Relaxed structures: Zr2CrN3

Films of Zr2CrN3 with (010) faces were cut to different thicknesses. Each has the bulk's composition, and bare surfaces. The in-plane lattice was held at the bulk's, and all atoms relaxed.

Zr2CrN3 (Immm), spin-polarized, relaxed in PBEsol:
{"group": "Immm", "cell": {"a": 3.129, "b": 4.484, "c": 9.283}, "sites": [["Cr", "2d", 0, 0.5, 0], ["N", "2a", 0, 0, 0], ["N", "4i", 0, 0, 0.3432], ["Zr", "4j", 0, 0.5, 0.3368]]}

The (010) surface of Zr2CrN3 (Immm), 4.5 Å film, spin-polarized, relaxed in PBEsol:
12
Lattice="9.2826 0 0 0 3.1288 0 0 0 15.2419" pbc="T T F"
N 4.641 1.564 6.258
Zr 3.058 0 6.492
Zr 6.225 0 6.492
N 1.436 1.564 6.617
N 7.847 1.564 6.617
Cr 0 0 6.801
Cr 4.641 1.564 8.441
N 3.205 0 8.625
N 6.077 0 8.625
Zr 1.584 1.564 8.75
Zr 7.699 1.564 8.75
N 0 0 8.984

The (010) surface of Zr2CrN3 (Immm), 4.5 Å film, spin-polarized, relaxed in r2SCAN:
12
Lattice="9.453 0 0 0 3.1481 0 0 0 15.2419" pbc="T T F"
N 4.727 1.574 6.234
Zr 3.169 0 6.498
Zr 6.284 0 6.498
N 1.502 1.574 6.628
N 7.951 1.574 6.628
Cr 0 0 6.654
N 3.225 0 8.614
N 6.228 0 8.614
Cr 4.727 1.574 8.588
Zr 1.557 1.574 8.744
Zr 7.896 1.574 8.744
N 0 0 9.008

The (010) surface of Zr2CrN3 (Immm), 6.7 Å film, spin-polarized, relaxed in PBEsol:
18
Lattice="9.2826 0 0 0 3.1288 0 0 0 17.4839" pbc="T T F"
N 1.47 1.564 6.471
N 4.641 1.564 6.457
N 7.813 1.564 6.471
Cr 0 0 6.624
Zr 3.06 0 6.618
Zr 6.223 0 6.618
N 0 0 8.742
N 3.198 0 8.742
N 6.085 0 8.742
Zr 1.489 1.564 8.742
Cr 4.641 1.564 8.742
Zr 7.794 1.564 8.742
Cr 0 0 10.86
Zr 3.06 0 10.866
Zr 6.223 0 10.866
N 1.47 1.564 11.013
N 4.641 1.564 11.027
N 7.813 1.564 11.013

The (010) surface of Zr2CrN3 (Immm), 6.7 Å film, spin-polarized, relaxed in r2SCAN (doubtful):
18
Lattice="9.453 0 0 0 3.1481 0 0 0 17.4839" pbc="T T F"
N 4.727 1.574 6.39
Cr 0 0 6.482
N 1.559 1.574 6.463
N 7.894 1.574 6.463
Zr 3.139 0 6.569
Zr 6.314 0 6.569
N 0 0 8.742
N 3.236 0 8.742
N 6.217 0 8.742
Zr 1.48 1.574 8.742
Cr 4.727 1.574 8.742
Zr 7.973 1.574 8.742
Zr 3.139 0 10.914
Zr 6.314 0 10.914
Cr 0 0 11.002
N 1.559 1.574 11.021
N 7.894 1.574 11.021
N 4.727 1.574 11.094

The (010) surface of Zr2CrN3 (Immm), 9.0 Å film, spin-polarized, relaxed in PBEsol:
24
Lattice="9.2826 0 0 0 3.1288 0 0 0 19.7258" pbc="T T F"
N 4.641 1.564 6.404
N 1.455 1.564 6.531
N 7.828 1.564 6.531
Zr 3.042 0 6.567
Zr 6.241 0 6.567
Cr 0 0 6.697
Cr 4.641 1.564 8.61
N 3.193 0 8.668
N 6.09 0 8.668
Zr 1.495 1.564 8.793
Zr 7.787 1.564 8.793
N 0 0 8.879
N 4.641 1.564 10.846
Zr 3.146 0 10.933
Zr 6.136 0 10.933
Cr 0 0 11.116
N 1.449 1.564 11.058
N 7.834 1.564 11.058
Cr 4.641 1.564 13.029
N 3.187 0 13.194
N 6.096 0 13.194
Zr 1.599 1.564 13.159
Zr 7.683 1.564 13.159
N 0 0 13.322
